Relaxed structures: Nb3Au

In Nb3Au, one Nb atom in 24 was replaced by Cr, Mn or Pb. All runs used one cell of 32 atoms, in which the atoms and the lattice relaxed.

Cr substituting for Nb in Nb3Au (Pm-3n), 1 in 24, spin-polarized, relaxed in r2SCAN:
{"group": "I-4m2", "cell": {"a": 10.411, "c": 10.428}, "sites": [["Au", "8i", 0, 0.2485, 0.878], ["Au", "8i", 0, 0.2519, 0.3767], ["Cr", "2a", 0, 0, 0], ["Nb", "2b", 0, 0, 0.5], ["Nb", "2c", 0, 0.5, 0.25], ["Nb", "2d", 0, 0.5, 0.75], ["Nb", "4e", 0, 0, 0.254], ["Nb", "4f", 0, 0.5, 0.5003], ["Nb", "16j", 0.1242, 0.2483, 0.1251], ["Nb", "16j", 0.1258, 0.2493, 0.626]]}

Cr substituting for Nb in Nb3Au (Pm-3n), 1 in 24, spin-polarized, relaxed in PBEsol:
{"group": "I-4m2", "cell": {"a": 10.327, "c": 10.308}, "sites": [["Au", "8i", 0, 0.2483, 0.8777], ["Au", "8i", 0, 0.2499, 0.3746], ["Cr", "2a", 0, 0, 0], ["Nb", "2b", 0, 0, 0.5], ["Nb", "2c", 0, 0.5, 0.25], ["Nb", "2d", 0, 0.5, 0.75], ["Nb", "4e", 0, 0, 0.2418], ["Nb", "4f", 0, 0.5, 0.0008], ["Nb", "16j", 0.1248, 0.2497, 0.6247], ["Nb", "16j", 0.125, 0.2487, 0.1246]]}

Cr substituting for Nb in Nb3Au (Pm-3n), 1 in 24, spin-polarized, relaxed in HSE06 (doubtful):
{"group": "I-4m2", "cell": {"a": 10.376, "c": 10.413}, "sites": [["Au", "8i", 0, 0.2497, 0.8791], ["Au", "8i", 0, 0.2532, 0.378], ["Cr", "2a", 0, 0, 0], ["Nb", "2b", 0, 0, 0.5], ["Nb", "2c", 0, 0.5, 0.25], ["Nb", "2d", 0, 0.5, 0.75], ["Nb", "4e", 0, 0, 0.257], ["Nb", "4f", 0, 0.5, 0.5005], ["Nb", "16j", 0.1239, 0.2477, 0.126], ["Nb", "16j", 0.126, 0.249, 0.6269]]}

Mn substituting for Nb in Nb3Au (Pm-3n), 1 in 24, spin-polarized, relaxed in r2SCAN:
{"group": "I-4m2", "cell": {"a": 10.412, "c": 10.43}, "sites": [["Au", "8i", 0, 0.2476, 0.8785], ["Au", "8i", 0, 0.2519, 0.3768], ["Mn", "2a", 0, 0, 0], ["Nb", "2b", 0, 0, 0.5], ["Nb", "2c", 0, 0.5, 0.25], ["Nb", "2d", 0, 0.5, 0.75], ["Nb", "4e", 0, 0, 0.2558], ["Nb", "4f", 0, 0.5, 0.5005], ["Nb", "16j", 0.1241, 0.2486, 0.1251], ["Nb", "16j", 0.1259, 0.2496, 0.6263]]}

Mn substituting for Nb in Nb3Au (Pm-3n), 1 in 24, spin-polarized, relaxed in PBEsol:
{"group": "I-4m2", "cell": {"a": 10.323, "c": 10.318}, "sites": [["Au", "8i", 0, 0.2479, 0.8774], ["Au", "8i", 0, 0.251, 0.3751], ["Mn", "2a", 0, 0, 0], ["Nb", "2b", 0, 0, 0.5], ["Nb", "2c", 0, 0.5, 0.25], ["Nb", "2d", 0, 0.5, 0.75], ["Nb", "4e", 0, 0, 0.2477], ["Nb", "4f", 0, 0.5, 0.0002], ["Nb", "16j", 0.1244, 0.2483, 0.1242], ["Nb", "16j", 0.1254, 0.2495, 0.625]]}

Mn substituting for Nb in Nb3Au (Pm-3n), 1 in 24, spin-polarized, relaxed in HSE06 (doubtful):
{"group": "I-4m2", "cell": {"a": 10.38, "c": 10.419}, "sites": [["Au", "8i", 0, 0.2489, 0.8802], ["Au", "8i", 0, 0.2528, 0.378], ["Mn", "2a", 0, 0, 0], ["Nb", "2b", 0, 0, 0.5], ["Nb", "2c", 0, 0.5, 0.25], ["Nb", "2d", 0, 0.5, 0.75], ["Nb", "4e", 0, 0, 0.2578], ["Nb", "4f", 0, 0.5, 0.5], ["Nb", "16j", 0.1242, 0.2484, 0.1264], ["Nb", "16j", 0.1256, 0.2495, 0.6272]]}

Pb substituting for Nb in Nb3Au (Pm-3n), 1 in 24, relaxed in r2SCAN:
{"group": "I-4m2", "cell": {"a": 10.459, "c": 10.508}, "sites": [["Au", "8i", 0, 0.2537, 0.3785], ["Au", "8i", 0, 0.2589, 0.8741], ["Nb", "2b", 0, 0, 0.5], ["Nb", "2c", 0, 0.5, 0.25], ["Nb", "2d", 0, 0.5, 0.75], ["Nb", "4e", 0, 0, 0.2637], ["Nb", "4f", 0, 0.5, 0.0015], ["Nb", "16j", 0.1252, 0.2504, 0.1275], ["Nb", "16j", 0.1253, 0.2466, 0.6257], ["Pb", "2a", 0, 0, 0]]}

Pb substituting for Nb in Nb3Au (Pm-3n), 1 in 24, relaxed in PBEsol:
{"group": "I-4m2", "cell": {"a": 10.377, "c": 10.419}, "sites": [["Au", "8i", 0, 0.2531, 0.3781], ["Au", "8i", 0, 0.2577, 0.8739], ["Nb", "2b", 0, 0, 0.5], ["Nb", "2c", 0, 0.5, 0.25], ["Nb", "2d", 0, 0.5, 0.75], ["Nb", "4e", 0, 0, 0.2636], ["Nb", "4f", 0, 0.5, 0.0009], ["Nb", "16j", 0.1252, 0.2508, 0.1275], ["Nb", "16j", 0.1255, 0.2472, 0.6255], ["Pb", "2a", 0, 0, 0]]}

Pb substituting for Nb in Nb3Au (Pm-3n), 1 in 24, relaxed in HSE06:
{"group": "I-4m2", "cell": {"a": 10.42, "c": 10.478}, "sites": [["Au", "8i", 0, 0.2555, 0.3793], ["Au", "8i", 0, 0.2612, 0.8748], ["Nb", "2b", 0, 0, 0.5], ["Nb", "2c", 0, 0.5, 0.25], ["Nb", "2d", 0, 0.5, 0.75], ["Nb", "4e", 0, 0, 0.2637], ["Nb", "4f", 0, 0.5, 0.0035], ["Nb", "16j", 0.1247, 0.245, 0.6261], ["Nb", "16j", 0.1252, 0.2484, 0.128], ["Pb", "2a", 0, 0, 0]]}
